Relaxed structures: HfNi4S4

In HfNi4S4, every Hf atom was replaced by V or Sn. Each began in the structure of HfNi4S4, and the atoms and the lattice relaxed within its symmetry.

VNi4S4 (I-42m), relaxed in PBEsol:
{"group": "I-42m", "cell": {"a": 5.119, "c": 10.105}, "sites": [["Ni", "4c", 0, 0.5, 0], ["Ni", "4e", 0, 0, 0.2587], ["S", "8i", 0.2477, 0.2477, 0.8728], ["V", "2a", 0, 0, 0]]}

VNi4S4 (I-42m), relaxed in r2SCAN+rVV10:
{"group": "I-42m", "cell": {"a": 5.143, "c": 10.136}, "sites": [["Ni", "4c", 0, 0.5, 0], ["Ni", "4e", 0, 0, 0.2598], ["S", "8i", 0.2467, 0.2467, 0.127], ["V", "2a", 0, 0, 0]]}

VNi4S4 (I-42m), relaxed in HSE06:
{"group": "I-42m", "cell": {"a": 5.17, "c": 10.126}, "sites": [["Ni", "4c", 0, 0.5, 0], ["Ni", "4e", 0, 0, 0.2672], ["S", "8i", 0.2378, 0.2378, 0.873], ["V", "2a", 0, 0, 0]]}

SnNi4S4 (I-42m), relaxed in PBEsol:
{"group": "I-42m", "cell": {"a": 5.148, "c": 10.88}, "sites": [["Ni", "4c", 0, 0.5, 0], ["Ni", "4e", 0, 0, 0.227], ["S", "8i", 0.2151, 0.2151, 0.363], ["Sn", "2a", 0, 0, 0]]}

SnNi4S4 (I-42m), relaxed in r2SCAN+rVV10:
{"group": "I-42m", "cell": {"a": 5.172, "c": 10.893}, "sites": [["Ni", "4c", 0, 0.5, 0], ["Ni", "4e", 0, 0, 0.2257], ["S", "8i", 0.2155, 0.2155, 0.3628], ["Sn", "2a", 0, 0, 0]]}

SnNi4S4 (I-42m), relaxed in HSE06:
{"group": "I-42m", "cell": {"a": 5.201, "c": 10.857}, "sites": [["Ni", "4c", 0, 0.5, 0], ["Ni", "4e", 0, 0, 0.2188], ["S", "8i", 0.2154, 0.2154, 0.3624], ["Sn", "2a", 0, 0, 0]]}

VNi4S4 (I-42m), held on the lattice of HfNi4S4, relaxed in r2SCAN:
{"group": "I-42m", "cell": {"a": 5.329, "c": 10.415}, "sites": [["Ni", "4c", 0, 0.5, 0], ["Ni", "4e", 0, 0, 0.2594], ["S", "8i", 0.2421, 0.2421, 0.1245], ["V", "2a", 0, 0, 0]]}

VNi4S4 (I-42m), held on the lattice of HfNi4S4, relaxed in PBEsol:
{"group": "I-42m", "cell": {"a": 5.276, "c": 10.368}, "sites": [["Ni", "4c", 0, 0.5, 0], ["Ni", "4e", 0, 0, 0.2582], ["S", "8i", 0.2442, 0.2442, 0.1252], ["V", "2a", 0, 0, 0]]}

VNi4S4 (I-42m), held on the lattice of HfNi4S4, relaxed in r2SCAN+rVV10:
{"group": "I-42m", "cell": {"a": 5.306, "c": 10.382}, "sites": [["Ni", "4c", 0, 0.5, 0], ["Ni", "4e", 0, 0, 0.2597], ["S", "8i", 0.2428, 0.2428, 0.8751], ["V", "2a", 0, 0, 0]]}

VNi4S4 (I-42m), held on the lattice of HfNi4S4, relaxed in HSE06:
{"group": "I-42m", "cell": {"a": 5.336, "c": 10.385}, "sites": [["Ni", "4c", 0, 0.5, 0], ["Ni", "4e", 0, 0, 0.2636], ["S", "8i", 0.2337, 0.2337, 0.1241], ["V", "2a", 0, 0, 0]]}
